Relaxed structures: VMoTaO6

Films of VMoTaO6 were cut with (001), (100) or (101) faces. Each has the bulk's composition, and bare surfaces. Indices refer to the conventional cell of the ordered crystal (P-421m). The in-plane lattice was held at the bulk's, and all atoms relaxed.

The (001) surface of VMoTaO6 (P-421m), 17.1 Å film, relaxed in r2SCAN:
36
Lattice="4.7627 0 0 0 4.7627 0 0 0 28.6917" pbc="T T F"
O 3.689 1.308 6.412
O 1.073 3.455 6.412
Ta 2.381 0 6.823
Mo 0 2.381 7.99
O 1.409 0.972 8.058
O 3.353 3.791 8.058
O 3.711 1.33 9.303
O 1.051 3.433 9.303
V 2.381 0 9.632
V 0 2.381 10.445
O 1.312 1.07 10.766
O 3.451 3.693 10.766
Mo 2.381 0 11.985
O 3.805 1.424 12.144
O 0.958 3.339 12.144
Ta 0 2.381 13.506
O 1.428 0.954 13.634
O 3.335 3.809 13.634
O 3.809 1.428 15.058
O 0.954 3.335 15.058
Ta 2.381 0 15.186
O 1.424 0.958 16.547
O 3.339 3.805 16.547
Mo 0 2.381 16.707
O 3.693 1.312 17.926
O 1.07 3.451 17.926
V 2.381 0 18.247
V 0 2.381 19.06
O 1.33 1.051 19.389
O 3.433 3.711 19.389
O 3.791 1.409 20.634
O 0.972 3.353 20.634
Mo 2.381 0 20.702
Ta 0 2.381 21.869
O 1.308 1.073 22.28
O 3.455 3.689 22.28

The (001) surface of VMoTaO6 (P-421m), 17.1 Å film, relaxed in PBEsol:
36
Lattice="4.7533 0 0 0 4.7533 0 0 0 28.6917" pbc="T T F"
O 3.69 1.313 6.465
O 1.064 3.44 6.465
Ta 2.377 0 6.879
Mo 0 2.377 8.003
O 1.4 0.976 8.111
O 3.353 3.777 8.111
O 3.711 1.334 9.325
O 1.042 3.419 9.325
V 2.377 0 9.63
V 0 2.377 10.483
O 1.315 1.062 10.788
O 3.438 3.692 10.788
Mo 2.377 0 12.006
O 3.793 1.416 12.147
O 0.961 3.337 12.147
Ta 0 2.377 13.506
O 1.428 0.948 13.634
O 3.325 3.805 13.634
O 3.805 1.428 15.057
O 0.948 3.325 15.057
Ta 2.377 0 15.185
O 1.416 0.961 16.544
O 3.337 3.793 16.544
Mo 0 2.377 16.686
O 3.692 1.315 17.904
O 1.062 3.438 17.904
V 2.377 0 18.209
V 0 2.377 19.061
O 1.334 1.042 19.367
O 3.419 3.711 19.367
O 3.777 1.4 20.581
O 0.976 3.353 20.581
Mo 2.377 0 20.689
Ta 0 2.377 21.813
O 1.313 1.064 22.227
O 3.44 3.69 22.227

The (101) surface of VMoTaO6 (P-421m), 8.3 Å film, relaxed in r2SCAN:
36
Lattice="9.8352 0 0 0 4.7627 0 0 0 20.4004" pbc="T T F"
O 8.194 2.901 6.389
O 3.568 3.835 6.358
O 5.322 1.242 6.581
O 0.577 1.181 6.782
V 2.126 0.07 6.924
Ta 6.733 2.273 7.242
Mo 4.243 0.059 7.814
O 1.303 3.596 7.943
Mo 9.68 2.251 8.067
O 2.763 1.295 8.195
O 6.11 3.778 8.184
O 7.835 1.214 8.338
V 1.855 2.45 9.342
O 3.695 3.502 9.309
O 5.414 1.144 9.404
O 8.643 3.705 9.431
O 0.406 1.274 9.622
Ta 7.125 4.712 9.783
Ta 4.432 2.331 10.617
O 1.316 3.656 10.778
O 2.914 1.323 10.969
O 6.143 3.526 10.997
V 9.703 0.068 11.059
O 7.862 1.121 11.092
O 3.722 3.596 12.062
O 5.447 1.397 12.216
O 8.794 3.677 12.206
Mo 1.877 4.632 12.333
O 0.42 1.215 12.458
Mo 7.314 2.441 12.586
Ta 4.824 4.655 13.158
V 9.432 2.451 13.476
O 1.145 3.562 13.618
O 6.236 3.623 13.82
O 3.364 0.52 14.011
O 7.989 1.453 14.042

The (101) surface of VMoTaO6 (P-421m), 8.3 Å film, relaxed in PBEsol:
36
Lattice="9.7903 0 0 0 4.7533 0 0 0 20.4004" pbc="T T F"
O 3.504 3.884 6.352
O 5.295 1.258 6.563
O 8.136 2.89 6.588
O 0.544 1.156 6.779
V 2.069 0.07 6.947
Ta 6.641 2.225 7.404
Mo 4.235 0.088 7.83
O 1.271 3.569 7.96
Mo 9.598 2.229 8.065
O 2.735 1.276 8.199
O 6.045 3.805 8.255
O 7.86 1.12 8.354
O 5.484 1.262 9.306
O 3.664 3.516 9.276
V 1.864 2.454 9.361
O 8.595 3.625 9.473
O 0.406 1.274 9.614
Ta 7.122 4.703 9.813
Ta 4.382 2.326 10.587
O 1.308 3.651 10.786
O 2.91 1.248 10.928
V 9.641 0.077 11.04
O 7.84 1.14 11.125
O 6.021 3.638 11.094
O 3.644 3.497 12.046
O 5.46 1.429 12.146
O 8.77 3.653 12.201
Mo 1.907 4.606 12.335
O 0.443 1.192 12.44
Mo 7.27 2.465 12.57
Ta 4.864 4.601 12.997
V 9.436 2.447 13.454
O 1.17 3.532 13.622
O 3.369 0.513 13.812
O 6.209 3.634 13.838
O 8.001 1.507 14.048
